Relaxed structures: Pt3S2Se4

In Pt3S2Se4, one S atom in 6 was replaced by P or Sb. All runs used one cell of 27 atoms, in which the atoms and the lattice relaxed.

Pt3S2Se4 (C2/m), relaxed in PBE+D3(BJ) (VASP):
{"group": "C2/m", "cell": {"a": 11.536, "b": 3.7, "c": 8.033, "beta": 93.21}, "sites": [["Pt", "2b", 0, 0.5, 0], ["Pt", "4i", 0.1662, 0, 0.3299], ["S", "4i", 0.0241, 0, 0.8106], ["Se", "4i", 0.1321, 0.5, 0.5341], ["Se", "4i", 0.204, 0.5, 0.1295]]}

P substituting for S in Pt3S2Se4 (C2/m), 1 in 6, relaxed in PBE+D3(BJ) (VASP):
27
Lattice="5.7051 5.5637 0.505 -5.7051 5.5637 -0.505 -1.0536 0 7.9295" pbc="T T T"
Pt -0.013 5.564 0.009
Se -3.51 3.703 0.734
Se -3.51 7.425 0.734
Se 2.187 5.564 1.238
S -0.503 3.753 1.52
S -0.503 7.375 1.52
S 5.239 5.564 1.932
Pt -4.162 5.564 2.279
Pt 1.536 3.712 2.796
Pt 1.536 7.415 2.796
Se -1.991 1.861 3.548
Se -1.991 9.266 3.548
Se -1.997 5.564 3.559
Se 0.933 1.833 4.391
Se 0.895 5.564 4.364
Se 0.933 9.294 4.391
Pt -2.603 3.71 5.144
Pt -2.603 7.417 5.144
Pt 3.14 5.564 5.636
P -6.267 5.564 5.938
S -0.574 3.719 6.449
S -0.574 7.408 6.449
Se -3.275 5.564 6.68
Se 2.494 3.733 7.197
Se 2.494 7.394 7.197
Pt -1.03 1.849 7.911
Pt -1.03 9.279 7.911

Sb substituting for S in Pt3S2Se4 (C2/m), 1 in 6, relaxed in PBE+D3(BJ) (VASP):
27
Lattice="5.7682 5.6043 0.5013 -5.7682 5.6043 -0.5013 -1.0748 0 7.9776" pbc="T T T"
Pt 0.013 1.932 0.029
Pt -0.014 5.604 0.039
Pt 0.013 9.277 0.029
Se -3.574 3.707 0.758
Se -3.574 7.502 0.758
Se 2.207 5.604 1.242
S -0.53 3.827 1.577
S -0.53 7.382 1.577
S 5.318 5.604 1.915
Pt -4.204 5.604 2.284
Pt 1.535 3.759 2.805
Pt 1.535 7.449 2.805
Se -2.058 1.874 3.568
Se -2.033 5.604 3.588
Se -2.058 9.335 3.568
Se 0.977 1.857 4.387
Se 0.84 5.604 4.364
Se 0.977 9.352 4.387
Pt -2.632 3.735 5.181
Pt -2.632 7.474 5.181
Pt 3.089 5.604 5.61
Sb -6.141 5.604 5.854
S -0.613 3.767 6.519
S -0.613 7.441 6.519
Se -3.275 5.604 6.725
Se 2.54 3.769 7.231
Se 2.54 7.44 7.231
